Relaxed structures: Fe3Sn

The amount of Si in Fe3Sn was varied, by putting it in place of one Sn atom in cells of 24 and 16 atoms. In each cell the atoms and the lattice relaxed.

Fe3Sn (P63/mmc), spin-polarized, relaxed in r2SCAN+rVV10:
{"group": "P6_3/mmc", "cell": {"a": 5.454, "c": 4.332}, "sites": [["Fe", "6h", 0.1513, 0.3025, 0.75], ["Sn", "2c", "1/3", "2/3", 0.25]]}

Fe3Sn (P63/mmc), spin-polarized, relaxed in HSE06:
{"group": "P6_3/mmc", "cell": {"a": 5.632, "c": 4.329}, "sites": [["Fe", "6h", 0.1493, 0.2986, 0.75], ["Sn", "2c", "1/3", "2/3", 0.25]]}

Si substituting for Sn in Fe3Sn (P63/mmc), 16.7% Si, spin-polarized, relaxed in r2SCAN:
{"group": "R32", "cell": {"a": 9.381, "c": 12.972}, "sites": [["Fe", "9d", 0, 0.5319, 0], ["Fe", "9e", 0, 0.8171, 0.5], ["Fe", "18f", 0.0027, 0.8268, 0.8415], ["Fe", "18f", 0.0101, 0.5112, 0.6665], ["Si", "3a", 0, 0, 0], ["Sn", "6c", 0, 0, 0.3306], ["Sn", "9e", 0, 0.3302, 0.5]]}

Si substituting for Sn in Fe3Sn (P63/mmc), 16.7% Si, spin-polarized, relaxed in PBEsol:
{"group": "R32", "cell": {"a": 9.136, "c": 12.729}, "sites": [["Fe", "9d", 0, 0.5197, 0], ["Fe", "9e", 0, 0.8139, 0.5], ["Fe", "18f", 0.0025, 0.8298, 0.838], ["Fe", "18f", 0.0094, 0.5148, 0.6659], ["Si", "3a", 0, 0, 0], ["Sn", "6c", 0, 0, 0.3345], ["Sn", "9e", 0, 0.3309, 0.5]]}

Si substituting for Sn in Fe3Sn (P63/mmc), 16.7% Si, spin-polarized, relaxed in r2SCAN+rVV10:
{"group": "R32", "cell": {"a": 9.331, "c": 12.932}, "sites": [["Fe", "9d", 0, 0.8168, 0], ["Fe", "9e", 0, 0.5294, 0.5], ["Fe", "18f", 0.0026, 0.8275, 0.3409], ["Fe", "18f", 0.0096, 0.5116, 0.1663], ["Si", "3b", 0, 0, 0.5], ["Sn", "6c", 0, 0, 0.1688], ["Sn", "9d", 0, 0.3304, 0]]}

Si substituting for Sn in Fe3Sn (P63/mmc), 16.7% Si, spin-polarized, relaxed in HSE06:
{"group": "R32", "cell": {"a": 9.637, "c": 13.046}, "sites": [["Fe", "9d", 0, 0.5447, 0], ["Fe", "9e", 0, 0.8235, 0.5], ["Fe", "18f", 0.0023, 0.8239, 0.8464], ["Fe", "18f", 0.0137, 0.5069, 0.6678], ["Si", "3a", 0, 0, 0], ["Sn", "6c", 0, 0, 0.3264], ["Sn", "9e", 0, 0.3304, 0.5]]}

Si substituting for Sn in Fe3Sn (P63/mmc), 25% Si, spin-polarized, relaxed in r2SCAN:
{"group": "P-6m2", "cell": {"a": 5.376, "c": 8.617}, "sites": [["Fe", "3j", 0.5121, 0.0241, 0], ["Fe", "3k", 0.5165, 0.0329, 0.5], ["Fe", "6n", 0.3507, 0.1753, 0.2414], ["Si", "1a", 0, 0, 0], ["Sn", "1b", 0, 0, 0.5], ["Sn", "2h", "1/3", "2/3", 0.2528]]}

Si substituting for Sn in Fe3Sn (P63/mmc), 25% Si, spin-polarized, relaxed in PBEsol:
{"group": "P-6m2", "cell": {"a": 5.241, "c": 8.458}, "sites": [["Fe", "3j", 0.5106, 0.0211, 0], ["Fe", "3k", 0.5148, 0.0297, 0.5], ["Fe", "6n", 0.3466, 0.1733, 0.2401], ["Si", "1a", 0, 0, 0], ["Sn", "1b", 0, 0, 0.5], ["Sn", "2h", "1/3", "2/3", 0.2533]]}

Si substituting for Sn in Fe3Sn (P63/mmc), 25% Si, spin-polarized, relaxed in r2SCAN+rVV10:
{"group": "P-6m2", "cell": {"a": 5.348, "c": 8.584}, "sites": [["Fe", "3j", 0.5115, 0.0231, 0], ["Fe", "3k", 0.516, 0.0319, 0.5], ["Fe", "6n", 0.3496, 0.1748, 0.2413], ["Si", "1a", 0, 0, 0], ["Sn", "1b", 0, 0, 0.5], ["Sn", "2h", "1/3", "2/3", 0.253]]}

Si substituting for Sn in Fe3Sn (P63/mmc), 25% Si, spin-polarized, relaxed in HSE06:
{"group": "P-6m2", "cell": {"a": 5.512, "c": 8.627}, "sites": [["Fe", "3j", 0.5137, 0.0275, 0], ["Fe", "3k", 0.5181, 0.0361, 0.5], ["Fe", "6n", 0.3546, 0.1773, 0.2419], ["Si", "1a", 0, 0, 0], ["Sn", "1b", 0, 0, 0.5], ["Sn", "2h", "1/3", "2/3", 0.2528]]}
